Relaxed structures: BaTiO3

Biaxial strain was applied to BaTiO3 in the (001) plane. Positive strain is tensile. The atoms and the rest of the lattice relaxed, so that the only stress is the imposed one.

BaTiO3 (Pm-3m), -1.6% biaxial strain in the (001) plane, relaxed in r2SCAN (VASP):
{"group": "P4/mmm", "cell": {"a": 3.934, "c": 4.045}, "sites": [["Ba", "1d", 0.5, 0.5, 0.5], ["O", "1b", 0, 0, 0.5], ["O", "2f", 0, 0.5, 0], ["Ti", "1a", 0, 0, 0]]}

BaTiO3 (Pm-3m), -2.4% biaxial strain in the (001) plane, relaxed in r2SCAN (VASP):
{"group": "P4/mmm", "cell": {"a": 3.902, "c": 4.071}, "sites": [["Ba", "1d", 0.5, 0.5, 0.5], ["O", "1b", 0, 0, 0.5], ["O", "2f", 0, 0.5, 0], ["Ti", "1a", 0, 0, 0]]}

BaTiO3 (Pm-3m), -2.4% biaxial strain in the (001) plane, other dimensions held, relaxed in r2SCAN (VASP):
{"group": "P4/mmm", "cell": {"a": 3.902, "c": 3.998}, "sites": [["Ba", "1d", 0.5, 0.5, 0.5], ["O", "1b", 0, 0, 0.5], ["O", "2f", 0, 0.5, 0], ["Ti", "1a", 0, 0, 0]]}
